Relaxed structures: Sc6Zn6SnSi2

In Sc6Zn6SnSi2, every Si atom was replaced by Ge, In or Pb. Each began in the structure of Sc6Zn6SnSi2, and the atoms and the lattice relaxed within its symmetry.

Sc6Zn6SnGe2 (C2/m), relaxed in PBEsol (VASP):
{"group": "C2/m", "cell": {"a": 7.603, "b": 13.201, "c": 5.269, "beta": 93.22}, "sites": [["Ge", "4i", 0.1713, 0, 0.8278], ["Sc", "4g", 0, 0.3814, 0], ["Sc", "8j", 0.1593, 0.1157, 0.3227], ["Sn", "2d", 0, 0.5, 0.5], ["Zn", "4h", 0, 0.2947, 0.5], ["Zn", "8j", 0.1773, 0.2018, 0.8232]]}

Sc6Zn6In2Sn (C2/m), relaxed in PBEsol (VASP):
{"group": "C2/m", "cell": {"a": 7.753, "b": 13.529, "c": 5.355, "beta": 93.68}, "sites": [["In", "4i", 0.1637, 0, 0.8359], ["Sc", "4g", 0, 0.3786, 0], ["Sc", "8j", 0.1675, 0.1217, 0.3342], ["Sn", "2d", 0, 0.5, 0.5], ["Zn", "4h", 0, 0.2953, 0.5], ["Zn", "8j", 0.1678, 0.2033, 0.8328]]}

Sc6Zn6SnPb2 (C2/m), relaxed in PBEsol (VASP):
{"group": "C2/m", "cell": {"a": 7.849, "b": 13.584, "c": 5.394, "beta": 94.58}, "sites": [["Pb", "4i", 0.1673, 0.5, 0.331], ["Sc", "4h", 0, 0.1235, 0.5], ["Sc", "8j", 0.1684, 0.3749, 0.8343], ["Sn", "2a", 0, 0, 0], ["Zn", "4g", 0, 0.2034, 0], ["Zn", "8j", 0.1628, 0.2939, 0.336]]}
